Orthorhombic VMoC2 from first principles

VMoC2 was built from WMoN2 (Pmm2; itself made from WN by substitution) by replacing W by V, then replacing N by C.

We optimised the atoms and lattice with plane-wave PBEsol in VASP, keeping the symmetry. For comparison we relaxed it with the machine-learned potential MACE-MPA-0.

Computing times, on virtual CPUs of a shared server
Method | k-points | One run
PBEsol (VASP) | 13×13×8 | 94 s on 1 CPU
r2SCAN (VASP) | 13×13×8 | 6.7 min on 1 CPU
MACE-MPA-0 | n/a | under 1 s on 1 CPU
One run is the wall time to compute the 4-atom cell from scratch, at fixed geometry with those k-points, plus any analysis of its bands, orbitals and charges, which differs between methods.

The density of states is a broadened average over interpolated bands, and can be 20% or more from the value at the Fermi level itself. The orbitals' densities at the program's own Fermi level add up to more than the PBEsol density of states. Two such values in three are over 10% too low, and some by half. The formation energy's elemental references include diamond-cubic C.

Formation energy (eV/atom): PBEsol gives −0.168, MACE-MPA-0 gives −0.172
Volume per atom (Å³): PBEsol gives 9.61, MACE-MPA-0 gives 9.89
Bulk modulus (GPa): PBEsol gives 332, MACE-MPA-0 gives 374
Density of states within 0.4 eV of E_F (states/eV per atom): PBEsol gives 0.62
Shear modulus (GPa): PBEsol gives 179, MACE-MPA-0 gives 155

It has no band gap in PBEsol, and the states at the Fermi level are mainly V d and Mo d.

At 0 K, PBEsol finds no imaginary vibration at the zone centre.

The crystal is orthorhombic (Pmm2). Its primitive cell in fractional coordinates:
a, b, c = 2.845, 2.745, 4.924 Å; α, β, γ = 90°, 90°, 90°
C 0.5 0 0.8401
C 0 0 0.3258
Mo 0.5 0.5 0.502
V 0 0.5 0.9989